Monoclinic Cs2AcLaSe3S from first principles

This crystal was modelled from Cs2AcLaS4 (P2/m) by replacing 75% of the S by Se in an ordered pattern.

HSE06: hybrid DFT (our DFT code), gave the structure
r2SCAN: meta-GGA DFT (our DFT code), relaxed for itself
PET-MAD-S 1.6: machine-learned potential, relaxed for itself

Computing times, on virtual CPUs of a shared AMD EPYC server
Method | k-points | One run
HSE06 (our DFT code) | 4×6×3 | 90 s on 6 CPUs
r2SCAN (our DFT code) | 4×6×3 | 2.2 min on 1 CPU
TM (VASP) | 4×6×3 | not given
B3PW91 (VASP) | 2×3×2 | not given
PET-MAD-S 1.6 | n/a | 1.1 s on 1 CPU
One run is the wall time to compute the 8-atom cell from scratch, at fixed geometry with those k-points, plus any analysis of its bands, orbitals and charges, which differs between methods.

Spin-orbit coupling is left out of the properties listed below, though the crystal holds Ac. The formation energy's elemental references include the S8 molecule.

The crystal is monoclinic (Pm). Its primitive cell in fractional coordinates:
a, b, c = 7.825, 4.514, 8.708 Å; α, β, γ = 90°, 107.24°, 90°
Se 0.2254 0 0.692
Se 0.2602 0.5 0.2982
Se 0.7375 0.5 0.6963
S 0.7805 0 0.3205
Cs 0.9945 0 0.0002
Cs 0.5047 0.5 0.0021
La 0.995 0.5 0.4949
Ac 0.5023 0 0.4957

La has 2 S at 2.95 and 4 Se at 3.04 to 3.08 Å; Ac has 1 S at 3.01 and 5 Se at 3.10 to 3.13 Å.

Band gap (eV): HSE06 gives 3.09, r2SCAN gives 2.66
Formation energy (eV/atom): HSE06 gives −2.022, r2SCAN gives −2.118, PET-MAD-S 1.6 gives −2.117
Volume per atom (Å³): HSE06 gives 36.72, r2SCAN gives 36.86, PET-MAD-S 1.6 gives 36.14
Bulk modulus (GPa): PET-MAD-S 1.6 gives 34
Harmonic-mean hole mass (m_e): r2SCAN gives 0.72
Shear modulus (GPa): PET-MAD-S 1.6 gives 20

In HSE06 the gap is nearly direct.

At 0 K, HSE06 finds no imaginary vibration at the zone centre. Its HSE06 energy of mixing from Cs2AcLaS4 and Cs2AcLaSe4 in the P2/m structure is +5 meV/atom.